Relaxed structures: Cu3AsSe4

In Cu3AsSe4, a fraction x of the As atoms was replaced by Sb. Every composition used one cell of 16 atoms with 2 of these sites, and the atoms and the lattice relaxed.

Cu6SbAsSe8 (Amm2), relaxed in r2SCAN (VASP):
{"group": "Amm2", "cell": {"a": 7.978, "b": 7.983, "c": 11.215}, "sites": [["As", "2b", 0.5, 0, 0.5114], ["Cu", "2a", 0, 0, 0.4913], ["Cu", "2a", 0, 0, 0.9911], ["Cu", "8f", 0.2369, 0.2474, 0.7506], ["Sb", "2b", 0.5, 0, 0.0116], ["Se", "4c", 0.2208, 0, 0.1367], ["Se", "4c", 0.236, 0, 0.6295], ["Se", "4d", 0, 0.2483, 0.8757], ["Se", "4e", 0.5, 0.2462, 0.8542]]}

Cu6SbAsSe8 (Amm2), relaxed in PBEsol (VASP):
{"group": "Amm2", "cell": {"a": 7.975, "b": 7.912, "c": 11.058}, "sites": [["As", "2b", 0.5, 0, 0.5125], ["Cu", "2a", 0, 0, 0.4921], ["Cu", "2a", 0, 0, 0.989], ["Cu", "8f", 0.2382, 0.2482, 0.7507], ["Sb", "2b", 0.5, 0, 0.0123], ["Se", "4c", 0.2165, 0, 0.136], ["Se", "4c", 0.2299, 0, 0.6317], ["Se", "4d", 0, 0.2498, 0.875], ["Se", "4e", 0.5, 0.2389, 0.3531]]}

Cu3SbSe4 (Pmm2), relaxed in r2SCAN (VASP):
{"group": "Pmm2", "cell": {"a": 3.998, "b": 8.109, "c": 5.641}, "sites": [["Cu", "1c", 0.5, 0, 0.5175], ["Cu", "2g", 0, 0.2318, 0.9978], ["Sb", "1d", 0.5, 0.5, 0.4753], ["Se", "1a", 0, 0, 0.7463], ["Se", "1b", 0, 0.5, 0.8058], ["Se", "2h", 0.5, 0.2196, 0.2298]]}

Cu3SbSe4 (Pmm2), relaxed in PBEsol (VASP):
{"group": "Pmm2", "cell": {"a": 3.975, "b": 8.062, "c": 5.574}, "sites": [["Cu", "1c", 0.5, 0, 0.52], ["Cu", "2g", 0, 0.2341, 0.9981], ["Sb", "1d", 0.5, 0.5, 0.4724], ["Se", "1a", 0, 0, 0.7474], ["Se", "1b", 0, 0.5, 0.8079], ["Se", "2h", 0.5, 0.2158, 0.228]]}
